Relaxed structures: Si3C2Sn

Hydrostatic pressure was applied to Si3C2Sn. The atoms and the lattice relaxed at each pressure.

Si3C2Sn (I-4m2), at 5 GPa, relaxed in PBE (VASP):
{"group": "I-4m2", "cell": {"a": 3.018, "c": 19.549}, "sites": [["C", "4e", 0, 0, 0.3061], ["Si", "2d", 0, 0.5, 0.75], ["Si", "4f", 0, 0.5, 0.1371], ["Sn", "2a", 0, 0, 0]]}

Si3C2Sn (I-4m2), at 10 GPa, relaxed in PBE (VASP):
{"group": "I-4m2", "cell": {"a": 2.981, "c": 19.243}, "sites": [["C", "4e", 0, 0, 0.3069], ["Si", "2d", 0, 0.5, 0.75], ["Si", "4f", 0, 0.5, 0.1356], ["Sn", "2a", 0, 0, 0]]}

Si3C2Sn (I-4m2), at 20 GPa, relaxed in PBE (VASP):
{"group": "I-4m2", "cell": {"a": 2.927, "c": 18.626}, "sites": [["C", "4e", 0, 0, 0.3084], ["Si", "2d", 0, 0.5, 0.75], ["Si", "4f", 0, 0.5, 0.1327], ["Sn", "2a", 0, 0, 0]]}
